Crystal record: W3NbO8 (P2/m)

W3NbO8 was modelled from Ti3VO8 (P2/m; itself made from TiO2 by substitution) by replacing V by Nb, then replacing Ti by W.

PBE: plane-wave DFT, gave the structure
r2SCAN: meta-GGA DFT, relaxed for itself

Computing times, on virtual CPUs of a shared Intel Xeon (Granite Rapids) server
Method | k-points | One run
PBE | 6×10×3 | 73 s on 1 CPU
r2SCAN | 6×10×3 | 44 s on 1 CPU
One run is the wall time to compute the 12-atom cell from scratch, at fixed geometry with those k-points, plus any analysis of its bands, orbitals and charges, which differs between methods.

The density of states is a broadened average over interpolated bands, and can be 20% or more from the value at the Fermi level itself.

data_W3NbO8
_symmetry_space_group_name_H-M 'P2/m'
_symmetry_Int_Tables_number 10
_cell_length_a 4.999
_cell_length_b 2.743
_cell_length_c 10.002
_cell_angle_alpha 90
_cell_angle_beta 90.21
_cell_angle_gamma 90
loop_
_atom_site_label
_atom_site_fract_x
_atom_site_fract_y
_atom_site_fract_z
O1 0.2883 0.5 0.3549
O2 0.2198 0 0.1076
O3 0.2212 0 0.6128
O4 0.7198 0.5 0.1399
W1 0.5022 0 0.249
W2 0 0.5 0
Nb1 0 0.5 0.5

Property | PBE | r2SCAN
Formation energy (eV/atom) | −2.003 | −2.183
Volume per atom (Å³) | 11.43 | 11.19
Density of states within 0.4 eV of E_F (states/eV per atom) | 0.36 | 0.34

It has no band gap in PBE, and the states at the Fermi level are mainly W d and Nb d. The machine-learned potential PET-OMat-S has no result, as it relaxes the crystal to another structure.